Relaxed structures: Yb2FeS4

One point defect at a time was put into Yb2FeS4: Fe vacancy; Ar interstitial. The perfect cell has 28 atoms. Its lattice was held, and the atoms relaxed.

Yb2FeS4 (Fd-3m), spin-polarized, relaxed in PBEsol:
{"group": "Fd-3m", "origin": 2, "cell": {"a": 10.672}, "sites": [["Fe", "8a", 0.125, 0.125, 0.125], ["S", "32e", 0.0024, 0.0024, 0.2476], ["Yb", "16d", 0, 0, 0.5]]}

Yb2FeS4 (Fd-3m), spin-polarized, relaxed in r2SCAN:
{"group": "Fd-3m", "origin": 2, "cell": {"a": 10.844}, "sites": [["Fe", "8a", 0.125, 0.125, 0.125], ["S", "32e", 0.0018, 0.0018, 0.2482], ["Yb", "16d", 0, 0, 0.5]]}

A neutral Fe vacancy in Yb2FeS4 (Fd-3m), 28-atom cell, spin-polarized, relaxed in PBEsol:
{"group": "P-4m2", "cell": {"a": 7.546, "c": 10.672}, "sites": [["Fe", "1c", 0.5, 0.5, 0.5], ["Fe", "2g", 0, 0.5, 0.7513], ["S", "4j", 0, 0.2556, 0.628], ["S", "4j", 0, 0.2614, 0.1339], ["S", "4k", 0.2446, 0.5, 0.8716], ["S", "4k", 0.2575, 0.5, 0.3803], ["Yb", "4j", 0, 0.251, 0.3747], ["Yb", "4k", 0.2454, 0.5, 0.1266]]}
